YPO2S (P3m1)

YPO2S was derived from YBiO2S (P3m1) by replacing Bi by P.

Method
The geometry is from HSE06 (VASP, 520 eV cutoff) under symmetry constraints. Values from r2SCAN (VASP) and the machine-learned potential MACE-MPA-0+D3(BJ) follow a separate relaxation.

Computing times, on virtual CPUs of a shared Intel Xeon server
Method | k-points | One run
HSE06 (VASP) | 5×5×3 | not given
r2SCAN (VASP) | 8×8×4 | not given
r2SCAN+rVV10 (VASP) | 8×8×4 | not given
TASK (GPAW) | 8×8×4 | 94 s on 2 CPUs
RS-DDH (VASP) | 4×4×2 | not given
HSE06+BSE (VASP) | 10×10×5 | not given
MACE-MPA-0+D3(BJ) | n/a | under 1 s on 1 CPU
One run is the wall time to compute the 5-atom cell from scratch, at fixed geometry with those k-points, plus any analysis of its bands, orbitals and charges, which differs between methods. One run of RS-DDH (VASP) leaves out the run for its permittivity. Semilocal runs correct the energies, forces and stresses of HSE06 (VASP) for a coarse k-mesh, and a single run's time leaves them out. The time of a method with +BSE in its name includes its semilocal bands and screening, but not the run whose gap it borrows.

A machine-learned potential finds that this structure, once disturbed, distorts and gains at least 303 meV per atom. The formation energy's elemental references include orthorhombic P and the S8 molecule. The HSE06 k-mesh is coarse, which can put its gap about 0.05 eV off.

Properties
Band gap (eV): HSE06 gives 3.19, r2SCAN gives 2.48
Formation energy (eV/atom): HSE06 gives −1.767, r2SCAN gives −1.882, MACE-MPA-0+D3(BJ) gives −1.878
Volume per atom (Å³): HSE06 gives 15.91, r2SCAN gives 16.11, MACE-MPA-0+D3(BJ) gives 14.85
Harmonic-mean hole mass (m_e): r2SCAN gives 1.56
Highest TO phonon at Γ (cm⁻¹): MACE-MPA-0+D3(BJ) gives 779

In HSE06 the gap is indirect. PBEsol in the program Quantum ESPRESSO disagrees on the harmonic-mean hole mass, giving 0.90 m_e. Excitons were added by the Bethe-Salpeter equation (HSE06+BSE, in VASP), on r2SCAN bands moved rigidly to the gap of HSE06. In tests, such excitons' binding energies lay 10 to 90% above those of published calculations. The ions are held still. In a polar crystal their screening weakens the real binding, at times severalfold if it is well under 1 eV. The equation's k-mesh and limited bands can put its refractive index 5% off, or 10% near the absorption edge. HSE06's gap is often 1 to 3 eV too narrow in a wide-gap crystal, and about 1 eV in a thin film, which puts the excitons too low by as much, and an index up to 15% too high. In HSE06+BSE, the lowest direct exciton's binding energy is 0.30 eV and the mean refractive index at 589 nm is 2.86. The binding energy counts from the smallest direct gap, and that exciton is dark or weak.

Stability
At 0 K, PBEsol in the program VASP finds it unstable, with imaginary vibration at the zone centre (down to 313i cm⁻¹).

Structure
data_YPO2S
_symmetry_space_group_name_H-M 'P3m1'
_symmetry_Int_Tables_number 156
_cell_length_a 3.748
_cell_length_b 3.748
_cell_length_c 6.539
_cell_angle_alpha 90
_cell_angle_beta 90
_cell_angle_gamma 120
loop_
_atom_site_label
_atom_site_fract_x
_atom_site_fract_y
_atom_site_fract_z
O1 0 0 0.3443
O2 0.3333 0.6667 0.1373
S1 0.6667 0.3333 0.7546
Y1 0 0 0.9825
P1 0.3333 0.6667 0.3778